Relaxed structures: In2Si2O7

In In2Si2O7 at 6 GPa, every In atom was replaced by Al, Sc or Ga. Each began in the structure of In2Si2O7, and the atoms and the lattice relaxed at 6 GPa within its symmetry.

In2Si2O7 (Fd-3m), at 6 GPa, relaxed in PBEsol (VASP):
{"group": "Fd-3m", "origin": 2, "cell": {"a": 9.382}, "sites": [["In", "16c", 0, 0, 0], ["O", "8a", 0.125, 0.125, 0.125], ["O", "48f", 0.0715, 0.375, 0.875], ["Si", "16d", 0, 0, 0.5]]}

Al2Si2O7 (Fd-3m), at 6 GPa, relaxed in PBEsol (VASP):
{"group": "Fd-3m", "origin": 2, "cell": {"a": 8.953}, "sites": [["Al", "16c", 0, 0, 0], ["O", "8a", 0.125, 0.125, 0.125], ["O", "48f", 0.0805, 0.375, 0.875], ["Si", "16d", 0, 0, 0.5]]}

Al2Si2O7 (Fd-3m), at 6 GPa, relaxed in r2SCAN (VASP):
{"group": "Fd-3m", "origin": 2, "cell": {"a": 8.927}, "sites": [["Al", "16c", 0, 0, 0], ["O", "8a", 0.125, 0.125, 0.125], ["O", "48f", 0.08, 0.375, 0.875], ["Si", "16d", 0, 0, 0.5]]}

Sc2Si2O7 (Fd-3m), at 6 GPa, relaxed in PBEsol (VASP):
{"group": "Fd-3m", "origin": 2, "cell": {"a": 9.223}, "sites": [["O", "8a", 0.125, 0.125, 0.125], ["O", "48f", 0.0749, 0.375, 0.875], ["Sc", "16c", 0, 0, 0], ["Si", "16d", 0, 0, 0.5]]}

Sc2Si2O7 (Fd-3m), at 6 GPa, relaxed in r2SCAN (VASP):
{"group": "Fd-3m", "origin": 2, "cell": {"a": 9.232}, "sites": [["O", "8a", 0.125, 0.125, 0.125], ["O", "48f", 0.0739, 0.375, 0.875], ["Sc", "16c", 0, 0, 0], ["Si", "16d", 0, 0, 0.5]]}

Ga2Si2O7 (Fd-3m), at 6 GPa, relaxed in PBEsol (VASP):
{"group": "Fd-3m", "origin": 2, "cell": {"a": 9.074}, "sites": [["Ga", "16c", 0, 0, 0], ["O", "8a", 0.125, 0.125, 0.125], ["O", "48f", 0.0772, 0.375, 0.875], ["Si", "16d", 0, 0, 0.5]]}

Ga2Si2O7 (Fd-3m), at 6 GPa, relaxed in r2SCAN (VASP):
{"group": "Fd-3m", "origin": 2, "cell": {"a": 9.052}, "sites": [["Ga", "16c", 0, 0, 0], ["O", "8a", 0.125, 0.125, 0.125], ["O", "48f", 0.0767, 0.375, 0.875], ["Si", "16d", 0, 0, 0.5]]}
